Cubic Co4CuIn from first principles

This crystal was built from Ni4CuIn (F-43m) by replacing Ni by Co.

How was it computed?
PBEsol: plane-wave DFT (Quantum ESPRESSO), gave the structure
HSE06: hybrid DFT (our DFT code), at the PBEsol geometry
PBEsol+SOC: plane-wave DFT (VASP), at the PBEsol geometry

Computing times, on virtual CPUs of a shared AMD EPYC server
Method | k-points | One run
PBEsol (Quantum ESPRESSO) | 9×9×9 | not given
PBEsol+SOC (VASP) | 9×9×9 | not given
MS-PBEl (VASP) | 9×9×9 | not given
r2SCAN (our DFT code) | 9×9×9 | 33 s on 1 CPU
HSE06 (our DFT code) | 7×7×7 | 45 s on 8 CPUs
One run is the wall time to compute the 6-atom cell from scratch, at fixed geometry with those k-points, plus any analysis of its bands, orbitals and charges, which differs between methods.

HSE06 tends to make a metal's bands too wide and its moments too large, so a GGA is often nearer to measurement. The density of states is a broadened average over interpolated bands, and can be 20% or more from the value at the Fermi level itself. Bulk Co4CuIn was computed with parallel spins. At its relaxed geometry under PBEsol, one antiparallel start ends about 145 meV per magnetic atom higher, and no other order was tried.

Where are the atoms?
data_Co4CuIn
_symmetry_space_group_name_H-M 'F-43m'
_symmetry_Int_Tables_number 216
_cell_length_a 6.675
_cell_length_b 6.675
_cell_length_c 6.675
_cell_angle_alpha 90
_cell_angle_beta 90
_cell_angle_gamma 90
loop_
_atom_site_label
_atom_site_fract_x
_atom_site_fract_y
_atom_site_fract_z
Co1 0.1255 0.1255 0.6255
Cu1 0 0 0
In1 0.25 0.25 0.25

What is known of its stability?
At 0 K, PBEsol in our DFT code finds no imaginary vibration at the zone centre, though r2SCAN in our DFT code finds it unstable, with imaginary vibration at the zone centre (down to 64i cm⁻¹). In PBEsol it is unstable against its elements.

What does the calculation predict?
Property | Method and value
Formation energy (eV/atom) | PBEsol gives 0.219
Spin moment per atom (μB) | PBEsol gives 1.04, HSE06 gives 1.12, PBEsol+SOC gives 1.01
Volume per atom (Å³) | PBEsol gives 12.39
Density of states at E_F (states/eV per atom) | PBEsol gives 1.24, HSE06 gives 0.44, PBEsol+SOC gives 1.34

It has no band gap in PBEsol, and the states at the Fermi level are mainly Co d. It has none in HSE06 either. LDA in our DFT code disagrees on the spin moment per atom, giving 0.67 μB.